Relaxed structures: Sc2In3GaN6

One point defect at a time was put into Sc2In3GaN6: N vacancy (next to 5 In and 1 Sc); Sc vacancy (site 1 of 2); In-on-Sc antisite (site 2 of 2). The perfect cell has 24 atoms. Its lattice was held, and the atoms relaxed.

Sc2In3GaN6 (Pm), relaxed in r2SCAN (our DFT code):
{"group": "Pm", "cell": {"a": 5.58, "b": 3.205, "c": 7.857, "beta": 90.44}, "sites": [["Ga", "1b", 0.3225, 0.5, 0.339], ["In", "1a", 0.5007, 0, 0.0052], ["In", "1b", 0.0035, 0.5, 0.0024], ["In", "1b", 0.6655, 0.5, 0.6621], ["N", "1a", 0.1812, 0, 0.1826], ["N", "1a", 0.4864, 0, 0.4867], ["N", "1a", 0.8347, 0, 0.831], ["N", "1b", 0.007, 0.5, 0.4955], ["N", "1b", 0.3282, 0.5, 0.8277], ["N", "1b", 0.6731, 0.5, 0.1744], ["Sc", "1a", 0.1684, 0, 0.6615], ["Sc", "1a", 0.8287, 0, 0.3318]]}

Sc2In3GaN6 (Pm), relaxed in PBEsol (our DFT code):
{"group": "Pm", "cell": {"a": 5.562, "b": 3.197, "c": 7.831, "beta": 90.39}, "sites": [["Ga", "1b", 0.3244, 0.5, 0.3387], ["In", "1a", 0.5007, 0, 0.005], ["In", "1b", 0.0033, 0.5, 0.0027], ["In", "1b", 0.6658, 0.5, 0.6615], ["N", "1a", 0.1812, 0, 0.1829], ["N", "1a", 0.4858, 0, 0.4862], ["N", "1a", 0.8344, 0, 0.8313], ["N", "1b", 0.0068, 0.5, 0.4956], ["N", "1b", 0.3271, 0.5, 0.8265], ["N", "1b", 0.6728, 0.5, 0.1761], ["Sc", "1a", 0.1685, 0, 0.6614], ["Sc", "1a", 0.8293, 0, 0.3322]]}

Sc2In3GaN6 (Pm), relaxed in SG4 (VASP):
{"group": "Pm", "cell": {"a": 5.557, "b": 3.198, "c": 7.83, "beta": 90.34}, "sites": [["Ga", "1b", 0.3271, 0.5, 0.3378], ["In", "1a", 0.5005, 0, 0.0046], ["In", "1b", 0.0031, 0.5, 0.003], ["In", "1b", 0.6657, 0.5, 0.6615], ["N", "1a", 0.1802, 0, 0.1825], ["N", "1a", 0.4858, 0, 0.4861], ["N", "1a", 0.8345, 0, 0.8318], ["N", "1b", 0.0067, 0.5, 0.4956], ["N", "1b", 0.3274, 0.5, 0.8265], ["N", "1b", 0.6704, 0.5, 0.1768], ["Sc", "1a", 0.1686, 0, 0.6612], ["Sc", "1a", 0.8302, 0, 0.3324]]}

Sc2In3GaN6 (Pm), relaxed in r2SCAN+D3(BJ)-ATM (our DFT code):
{"group": "Pm", "cell": {"a": 5.561, "b": 3.2, "c": 7.839, "beta": 90.35}, "sites": [["Ga", "1a", 0.3257, 0, 0.3381], ["In", "1a", 0.0031, 0, 0.0027], ["In", "1a", 0.6658, 0, 0.6619], ["In", "1b", 0.5003, 0.5, 0.0049], ["N", "1a", 0.007, 0, 0.4955], ["N", "1a", 0.3283, 0, 0.8274], ["N", "1a", 0.6701, 0, 0.1756], ["N", "1b", 0.1799, 0.5, 0.182], ["N", "1b", 0.4865, 0.5, 0.4867], ["N", "1b", 0.8346, 0.5, 0.8317], ["Sc", "1b", 0.1688, 0.5, 0.6613], ["Sc", "1b", 0.8299, 0.5, 0.3321]]}

A neutral N vacancy (next to 5 In and 1 Sc) in Sc2In3GaN6 (Pm), 24-atom cell, relaxed in r2SCAN (our DFT code):
23
Lattice="0 -6.4098 0 5.5801 -3.2049 -0.0213 -0.0301 3.2049 7.8571" pbc="T T T"
N 3.75 -6.414 1.338
N 3.75 -3.201 1.338
N 0.924 -1.602 1.306
In 1.816 -6.354 2.627
Sc 4.622 -4.807 2.648
In 1.816 -3.261 2.627
Sc 4.506 -1.602 2.732
N 5.509 -6.417 3.939
N 5.509 -3.198 3.939
N 2.87 -4.807 4.043
N 2.814 -1.602 3.996
Ga 3.717 -6.393 5.21
Ga 3.717 -3.221 5.21
Sc 0.931 -1.602 5.222
Sc 0.908 1.602 5.247
N 4.558 -4.807 6.394
N 4.597 -1.602 6.415
N 1.87 -3.197 6.45
N 1.87 -0.008 6.45
In 2.769 -4.807 7.815
In -0.012 -3.158 7.848
In 2.824 -1.602 7.778
In -0.012 -0.047 7.848

A neutral N vacancy (next to 5 In and 1 Sc) in Sc2In3GaN6 (Pm), 24-atom cell, relaxed in PBEsol (our DFT code):
23
Lattice="0 -6.3943 0 5.562 -3.1971 -0.019 -0.0269 3.1971 7.8306" pbc="T T T"
N 3.75 -6.401 1.341
N 3.75 -3.191 1.341
N 0.926 -1.599 1.302
In 1.809 -6.341 2.622
Sc 4.606 -4.796 2.644
In 1.809 -3.25 2.622
Sc 4.486 -1.599 2.73
N 5.491 -6.402 3.927
N 5.491 -3.189 3.927
N 2.858 -4.796 4.026
N 2.805 -1.599 3.991
Ga 3.705 -6.386 5.193
Ga 3.705 -3.206 5.193
Sc 0.927 -1.599 5.203
Sc 0.908 1.599 5.227
N 4.553 -4.796 6.378
N 1.863 -3.189 6.42
N 4.581 -1.599 6.389
N 1.863 -0.008 6.42
In 2.767 -4.796 7.788
In -0.007 -3.156 7.817
In 2.814 -1.599 7.758
In -0.007 -0.041 7.817

A neutral N vacancy (next to 5 In and 1 Sc) in Sc2In3GaN6 (Pm), 24-atom cell, relaxed in r2SCAN+D3(BJ)-ATM (our DFT code):
23
Lattice="0 -6.399 0 5.5614 -3.1995 -0.0171 -0.0242 3.1995 7.8388" pbc="T T T"
N 3.738 -6.403 1.338
N 3.738 -3.195 1.338
N 0.922 -1.6 1.304
In 1.811 -6.342 2.623
Sc 4.609 -4.799 2.644
In 1.811 -3.257 2.623
Sc 4.498 -1.6 2.724
N 5.492 -6.406 3.935
N 5.492 -3.193 3.935
N 2.863 -4.799 4.036
N 2.808 -1.6 3.988
Ga 3.707 -6.384 5.2
Ga 3.707 -3.214 5.2
Sc 0.93 -1.6 5.21
Sc 0.908 1.6 5.236
N 4.548 -4.799 6.382
N 1.871 -3.191 6.435
N 4.587 -1.6 6.405
N 1.871 -0.008 6.435
In 2.766 -4.799 7.798
In -0.005 -3.151 7.83
In 2.816 -1.6 7.766
In -0.005 -0.049 7.83

A neutral Sc vacancy (site 1 of 2) in Sc2In3GaN6 (Pm), 24-atom cell, spin-polarized, relaxed in r2SCAN (our DFT code):
23
Lattice="0 -6.4098 0 5.5801 -3.2049 -0.0213 -0.0301 3.2049 7.8571" pbc="T T T"
In 2.79 -4.807 0.075
N 0.909 -1.602 1.239
N 3.729 -6.425 1.332
N 3.729 -3.19 1.332
N 0.923 -4.807 1.361
Sc 4.641 -4.807 2.549
Sc 4.651 -1.602 2.74
In 1.82 -3.241 2.75
In 1.82 0.036 2.75
N 5.439 -6.317 3.889
N 5.439 -3.298 3.889
N 2.977 -4.807 4.024
N 2.798 -1.602 3.969
Ga 3.693 -6.4 5.188
Ga 3.693 -3.214 5.188
Sc 0.858 -1.602 5.192
N 4.433 -1.602 6.406
N 4.638 -4.807 6.471
N 1.961 -3.122 6.483
N 1.961 -0.083 6.483
In 2.765 -4.807 7.787
In -0.017 -3.222 7.772
In -0.017 0.017 7.772

A neutral Sc vacancy (site 1 of 2) in Sc2In3GaN6 (Pm), 24-atom cell, spin-polarized, relaxed in PBEsol (our DFT code) (doubtful):
23
Lattice="0 -6.3943 0 5.562 -3.1971 -0.019 -0.0269 3.1971 7.8306" pbc="T T T"
In 2.779 -4.796 0.048
N 3.728 -6.424 1.337
N 3.728 -3.167 1.337
N 0.912 -1.599 1.257
N 0.91 -4.796 1.358
Sc 4.624 -4.796 2.54
In 1.814 -3.237 2.747
Sc 4.644 -1.599 2.734
In 1.814 0.04 2.747
N 5.421 -6.296 3.872
N 5.421 -3.296 3.872
N 2.979 -4.796 4.001
N 2.797 -1.599 3.971
Ga 3.687 -6.389 5.182
Ga 3.687 -3.202 5.182
Sc 0.871 -1.599 5.18
N 4.609 -4.796 6.43
N 4.429 -1.599 6.408
N 1.935 -3.114 6.475
N 1.935 -0.084 6.475
In 2.748 -4.796 7.745
In -0.006 -3.225 7.723
In -0.006 0.028 7.723

A neutral Sc vacancy (site 1 of 2) in Sc2In3GaN6 (Pm), 24-atom cell, spin-polarized, relaxed in r2SCAN+D3(BJ)-ATM (our DFT code):
23
Lattice="0 -6.399 0 5.5614 -3.1995 -0.0171 -0.0242 3.1995 7.8388" pbc="T T T"
In 2.78 -4.799 0.074
N 0.909 -1.6 1.242
N 3.717 -6.414 1.332
N 3.717 -3.185 1.332
N 0.918 -4.799 1.355
Sc 4.627 -4.799 2.547
In 1.815 -3.236 2.746
Sc 4.638 -1.6 2.735
In 1.815 0.037 2.746
N 5.422 -6.308 3.887
N 5.422 -3.29 3.887
N 2.963 -4.799 4.017
N 2.793 -1.6 3.965
Ga 3.688 -6.39 5.177
Ga 3.688 -3.208 5.177
Sc 0.862 -1.6 5.182
N 4.429 -1.6 6.396
N 4.624 -4.799 6.457
N 1.958 -3.118 6.468
N 1.958 -0.082 6.468
In 2.76 -4.799 7.769
In -0.01 -3.218 7.753
In -0.01 0.018 7.753

A neutral In-on-Sc antisite (site 2 of 2) in Sc2In3GaN6 (Pm), 24-atom cell, relaxed in r2SCAN (our DFT code):
24
Lattice="0 -6.4098 0 5.5801 -3.2049 -0.0213 -0.0301 3.2049 7.8571" pbc="T T T"
N 3.72 -6.427 1.309
N 0.907 -4.807 1.327
N 3.72 -3.188 1.309
N 0.919 -1.602 1.306
In 1.863 -3.207 2.643
Sc 4.633 -1.602 2.648
In 1.863 0.002 2.643
In 4.646 -4.807 2.66
N 5.55 -6.447 3.969
N 2.849 -4.807 4.041
N 5.55 -3.167 3.969
N 2.848 -1.602 4.015
Ga 3.726 -6.423 5.207
Sc 0.922 -4.807 5.24
Ga 3.726 -3.191 5.207
Sc 0.922 -1.602 5.24
N 4.564 -4.807 6.404
N 4.55 -1.602 6.41
N 1.824 -3.2 6.469
N 1.824 -0.005 6.469
In 5.531 -6.407 7.812
In 2.757 -4.807 7.783
In 5.531 -3.208 7.812
In 2.755 -1.602 7.813

A neutral In-on-Sc antisite (site 2 of 2) in Sc2In3GaN6 (Pm), 24-atom cell, relaxed in PBEsol (our DFT code):
24
Lattice="0 -6.3943 0 5.562 -3.1971 -0.019 -0.0269 3.1971 7.8306" pbc="T T T"
N 3.71 -6.415 1.309
N 0.903 -4.796 1.325
N 3.71 -3.176 1.309
N 0.916 -1.599 1.3
In 1.857 -3.199 2.638
Sc 4.621 -1.599 2.64
In 1.857 0.002 2.638
In 4.635 -4.796 2.658
N 5.538 -6.438 3.962
N 2.845 -4.796 4.036
N 5.538 -3.154 3.962
N 2.843 -1.599 4.005
Ga 3.711 -6.41 5.192
Sc 0.919 -4.796 5.221
Ga 3.711 -3.182 5.192
Sc 0.92 -1.599 5.221
N 4.553 -4.796 6.379
N 1.818 -3.191 6.439
N 4.536 -1.599 6.385
N 1.818 -0.006 6.439
In 5.517 -6.391 7.785
In 2.75 -4.796 7.753
In 5.517 -3.201 7.785
In 2.748 -1.599 7.79

A neutral In-on-Sc antisite (site 2 of 2) in Sc2In3GaN6 (Pm), 24-atom cell, relaxed in SG4 (VASP):
24
Lattice="0 -6.3964 0 5.557 -3.1982 -0.0166 -0.0235 3.1982 7.8304" pbc="T T T"
N 3.707 -6.417 1.311
N 0.902 -4.797 1.323
N 3.707 -3.178 1.311
N 0.916 -1.599 1.299
In 1.857 -3.201 2.639
Sc 4.617 -1.599 2.642
In 1.857 0.002 2.639
In 4.631 -4.797 2.658
N 5.533 -6.439 3.964
N 2.843 -4.797 4.037
N 5.533 -3.156 3.964
N 2.842 -1.599 4.007
Sc 0.919 -4.797 5.221
Ga 3.704 -3.183 5.196
Sc 0.919 -1.599 5.22
Ga 3.704 -0.015 5.196
N 4.553 -4.797 6.382
N 1.826 -3.192 6.437
N 4.538 -1.599 6.388
N 1.826 -0.006 6.437
In 5.515 -6.393 7.786
In 2.751 -4.797 7.756
In 5.515 -3.202 7.786
In 2.75 -1.599 7.793

A neutral In-on-Sc antisite (site 2 of 2) in Sc2In3GaN6 (Pm), 24-atom cell, relaxed in r2SCAN+D3(BJ)-ATM (our DFT code):
24
Lattice="0 -6.399 0 5.5614 -3.1995 -0.0171 -0.0242 3.1995 7.8388" pbc="T T T"
N 3.709 -6.416 1.309
N 0.905 -4.799 1.323
N 3.709 -3.182 1.309
N 0.917 -1.6 1.302
In 1.857 -3.202 2.639
Sc 4.619 -1.6 2.644
In 1.857 0.002 2.639
In 4.632 -4.799 2.657
N 5.533 -6.437 3.965
N 2.841 -4.799 4.034
N 5.533 -3.162 3.965
N 2.841 -1.6 4.007
Ga 3.712 -6.413 5.2
Sc 0.922 -4.799 5.228
Ga 3.712 -3.186 5.2
Sc 0.92 -1.6 5.227
N 4.556 -4.799 6.394
N 4.543 -1.6 6.4
N 1.829 -3.194 6.452
N 1.829 -0.005 6.452
In 5.519 -6.396 7.796
In 2.754 -4.799 7.768
In 5.519 -3.203 7.796
In 2.752 -1.6 7.798
